Relaxed structures: ErNbO2

In ErNbO2, every Er atom was replaced by Al or In. Each began in the structure of ErNbO2, and the atoms and the lattice relaxed within its symmetry.

InNbO2 (R-3m), unstable to distortion according to a learned potential, relaxed in PBEsol (VASP):
{"group": "R-3m", "cell": {"a": 2.982, "c": 22.009}, "sites": [["In", "3a", 0, 0, 0], ["Nb", "3b", 0, 0, 0.5], ["O", "6c", 0, 0, 0.2221]]}

InNbO2 (R-3m), held on the lattice of ErNbO2, relaxed in PBEsol (VASP):
{"group": "R-3m", "cell": {"a": 3.23, "c": 15.605}, "sites": [["In", "3a", 0, 0, 0], ["Nb", "3b", 0, 0, 0.5], ["O", "6c", 0, 0, 0.2152]]}
